Lu2Fe2In (P4/mbm)

The starting structure is that of Lu2Cu2In (P4/mbm), with Cu replaced by Fe.

Method
VASP relaxed the atoms and the lattice in PBE, with PBE PAW potentials (Fe_pv, In_d, Lu_3), a 520 eV cutoff, Gaussian smearing of 0.1 eV and 4×4×7 k-points along the computed cell's own vectors. The spins are collinear and spin–orbit coupling is left out, so no moment has an orbital part. An atom's moment is the part within a sphere round it, so the atoms' moments needn't add up to the cell's. In a test, such moments on V to Ni lay typically 0.2 to 0.4 μB from measured ordered moments. In a test, a search of spin orders like the one below ended with antiparallel spins for three in four known antiferromagnets, and with parallel ones for seven in eight ferromagnets.

Computing times, on virtual CPUs of a shared Intel Xeon server
Method | k-points | Work | Runs | Total CPU time
PBE (VASP) | 4×4×7 | 1 cell of 10 atoms, relaxed | 8 | 9.3 h
A total includes any relaxation, mostly from another method's geometry, and further runs for band edges, spin states, other properties or references, whose cells and meshes can differ.

The PBE formation energy is against the pure elements, each relaxed by the same method, and has no fitted corrections. In a test on known compounds, such values lay typically 0.05 eV per atom from measured enthalpies, and over 0.18 in one case of ten. It doesn't show whether the crystal is stable against other compounds.

Structure
The crystal is tetragonal, P4/mbm (No. 127), with a = 7.021 Å, c = 3.995 Å. These and the sites are of the conventional cell, and the computed one has 10 atoms.

Element | Site | Position | Spin moment in PBE (μB)
Fe | 4g | 0.3895, 0.1105, 0 | 1.89
In | 2a | 0, 0, 0 | −0.06
Lu | 4h | 0.1764, 0.3236, 1/2 | −0.24

Results
Property | Method and value
Net spin moment of the 10-atom cell | PBE gives 6.29 μB
Formation energy | PBE gives −0.176 eV/atom
Volume | PBE gives 19.69 Å³ per atom

In PBE the state given has parallel spins, and no gap or one of under 0.1 eV. Its spins started with sizes of 3 μB on Fe. The crystal was first relaxed from a start with parallel spins, and two other patterns of signs were then tried at that geometry. The first state is the one given. The nearest other had antiparallel spins that cancel, and lay 38 meV per atom of Fe above it. An order that wasn't tried may lie lower. The relaxation kept the symmetry of the atoms and their starting spins. Any distortions of under 0.02 Å were then averaged out.